Relaxed structures: Mo2SSe2Te

Sheets with different numbers of (100) layers were taken from layered Mo2SSe2Te, stacked as in the bulk. Indices refer to the conventional cell of the ordered crystal (Cm). Each sheet stands free in vacuum, and its atoms and in-plane lattice relaxed.

Mo2SSe2Te (Cm), relaxed in HSE06+D3 (VASP):
{"group": "Cm", "cell": {"a": 13.621, "b": 3.288, "c": 5.666, "beta": 97.04}, "sites": [["Mo", "2a", 0.4984, 0.5, 0.6731], ["Mo", "2a", 0.4993, 0, 0.1594], ["S", "2a", 0.1088, 0.5, 0.8644], ["Se", "2a", 0.3741, 0, 0.7964], ["Se", "2a", 0.3802, 0.5, 0.2974], ["Te", "2a", 0.1382, 0, 0.3757]]}

Mo2SSe2Te (Cm), relaxed in rVV10 (our DFT code):
{"group": "Cm", "cell": {"a": 13.578, "b": 3.384, "c": 5.829, "beta": 97.17}, "sites": [["Mo", "2a", 0.0004, 0.5, 0.8416], ["Mo", "2a", 0.0017, 0, 0.3259], ["S", "2a", 0.389, 0, 0.1356], ["Se", "2a", 0.1218, 0, 0.7033], ["Se", "2a", 0.1295, 0.5, 0.2036], ["Te", "2a", 0.3585, 0.5, 0.6237]]}

Mo2SSe2Te (Cm), relaxed in r2SCAN+D3(BJ) (our DFT code):
{"group": "Cm", "cell": {"a": 13.5, "b": 3.327, "c": 5.737, "beta": 97.11}, "sites": [["Mo", "2a", 0.4982, 0.5, 0.6738], ["Mo", "2a", 0.4994, 0, 0.1586], ["S", "2a", 0.1101, 0.5, 0.8643], ["Se", "2a", 0.3722, 0, 0.7965], ["Se", "2a", 0.3794, 0.5, 0.2973], ["Te", "2a", 0.1397, 0, 0.3758]]}

A sheet of Mo2SSe2Te (Cm), 1 layer, relaxed in HSE06+D3 (VASP):
6
Lattice="5.6657 0 0 0 3.2884 0 0 0 16.6515" pbc="T T F"
Te 3.771 0 6.534
S 0.946 1.644 6.936
Mo 1.851 0 8.421
Mo 4.759 1.644 8.42
Se 3.773 0 10.034
Se 0.952 1.644 10.106

A sheet of Mo2SSe2Te (Cm), 1 layer, relaxed in rVV10 (our DFT code):
6
Lattice="5.8141 0 0 0 3.3753 0 0 0 16.6515" pbc="T T F"
Te 3.87 0 6.493
S 0.971 1.688 6.913
Mo 1.896 0 8.42
Mo 4.887 1.688 8.419
Se 3.871 0 10.061
Se 0.978 1.688 10.145

A sheet of Mo2SSe2Te (Cm), 1 layer, relaxed in r2SCAN+D3(BJ) (our DFT code):
6
Lattice="5.7361 0 0 0 3.3268 0 0 0 16.6515" pbc="T T F"
Te 3.818 0 6.528
S 0.958 1.663 6.935
Mo 1.872 0 8.422
Mo 4.821 1.663 8.42
Se 3.82 0 10.033
Se 0.964 1.663 10.113

A sheet of Mo2SSe2Te (Cm), 2 layers, relaxed in HSE06+D3 (VASP):
12
Lattice="5.6654 0 0 0 3.2877 0 0 0 23.3876" pbc="T T F"
Te 3.773 0 6.51
S 0.956 1.644 6.916
Mo 1.857 0 8.405
Mo 4.766 1.644 8.392
Se 3.787 0 10.006
Se 0.949 1.644 10.088
Te 2.942 1.644 13.298
S 0.116 0 13.69
Mo 3.931 0 15.179
Mo 1.02 1.644 15.179
Se 2.943 1.644 16.792
Se 0.123 0 16.864

A sheet of Mo2SSe2Te (Cm), 2 layers, relaxed in rVV10 (our DFT code):
12
Lattice="5.8212 0 0 0 3.3794 0 0 0 23.3876" pbc="T T F"
Te 3.877 0 6.484
S 0.987 1.69 6.911
Mo 1.906 0 8.423
Mo 4.904 1.69 8.402
Se 3.898 0 10.043
Se 0.974 1.69 10.146
Te 3.022 1.69 13.246
S 0.116 0 13.649
Mo 4.042 0 15.165
Mo 1.04 1.69 15.161
Se 3.019 1.69 16.803
Se 0.126 0 16.886

A sheet of Mo2SSe2Te (Cm), 2 layers, relaxed in r2SCAN+D3(BJ) (our DFT code):
12
Lattice="5.7371 0 0 0 3.3271 0 0 0 23.3876" pbc="T T F"
Te 3.82 0 6.539
S 0.97 1.664 6.951
Mo 1.878 0 8.443
Mo 4.831 1.664 8.424
Se 3.838 0 10.036
Se 0.96 1.664 10.132
Te 2.979 1.664 13.262
S 0.116 0 13.651
Mo 3.984 0 15.146
Mo 1.028 1.664 15.144
Se 0.125 0 16.835
Se 2.978 1.664 16.755
